Relaxed structures: SiSn

In SiSn, one Si atom in 12 (next to 4 Si) was replaced by Al, P or Ge. All runs used one cell of 24 atoms, in which the atoms and the lattice relaxed.

SiSn (P3m1), relaxed in PBEsol (VASP):
{"group": "P3m1", "cell": {"a": 4.199, "c": 10.506}, "sites": [["Si", "1a", 0, 0, 0.5248], ["Si", "1a", 0, 0, 0.7484], ["Si", "1b", "1/3", "2/3", 0.8079], ["Sn", "1b", "1/3", "2/3", 0.0542], ["Sn", "1c", "2/3", "1/3", 0.1736], ["Sn", "1c", "2/3", "1/3", 0.4411]]}

Al substituting for Si (next to 4 Si) in SiSn (P3m1), 1 in 12, relaxed in PBEsol (VASP):
{"group": "P3m1", "cell": {"a": 8.407, "c": 10.559}, "sites": [["Al", "1a", 0, 0, 0.2481], ["Si", "1a", 0, 0, 0.4794], ["Si", "1c", "2/3", "1/3", 0.193], ["Si", "3d", 0.0042, 0.5021, 0.2506], ["Si", "3d", 0.1697, 0.3394, 0.192], ["Si", "3d", 0.5013, 0.0026, 0.4745], ["Sn", "1b", "1/3", "2/3", 0.552], ["Sn", "1b", "1/3", "2/3", 0.8162], ["Sn", "1c", "2/3", "1/3", 0.9486], ["Sn", "3d", 0.1703, 0.3405, 0.9468], ["Sn", "3d", 0.3321, 0.1661, 0.5619], ["Sn", "3d", 0.3331, 0.1665, 0.8283]]}

P substituting for Si (next to 4 Si) in SiSn (P3m1), 1 in 12, relaxed in PBEsol (VASP):
{"group": "P3m1", "cell": {"a": 8.446, "c": 10.375}, "sites": [["P", "1a", 0, 0, 0.2463], ["Si", "1a", 0, 0, 0.4668], ["Si", "1c", "2/3", "1/3", 0.1913], ["Si", "3d", 0.001, 0.5005, 0.4763], ["Si", "3d", 0.0019, 0.501, 0.2507], ["Si", "3d", 0.168, 0.336, 0.1975], ["Sn", "1b", "1/3", "2/3", 0.5612], ["Sn", "1b", "1/3", "2/3", 0.8325], ["Sn", "1c", "2/3", "1/3", 0.941], ["Sn", "3d", 0.1657, 0.3313, 0.9487], ["Sn", "3d", 0.33, 0.165, 0.8257], ["Sn", "3d", 0.3317, 0.1658, 0.5548]]}

Ge substituting for Si (next to 4 Si) in SiSn (P3m1), 1 in 12, relaxed in PBEsol (VASP):
{"group": "P3m1", "cell": {"a": 8.421, "c": 10.518}, "sites": [["Ge", "1a", 0, 0, 0.2502], ["Si", "1a", 0, 0, 0.4789], ["Si", "1c", "2/3", "1/3", 0.1924], ["Si", "3d", 0.0013, 0.5006, 0.2518], ["Si", "3d", 0.17, 0.3401, 0.1904], ["Si", "3d", 0.5002, 0.0004, 0.4754], ["Sn", "1b", "1/3", "2/3", 0.557], ["Sn", "1b", "1/3", "2/3", 0.8235], ["Sn", "1c", "2/3", "1/3", 0.9467], ["Sn", "3d", 0.1678, 0.3356, 0.9445], ["Sn", "3d", 0.3338, 0.1669, 0.5603], ["Sn", "3d", 0.3338, 0.1669, 0.8279]]}
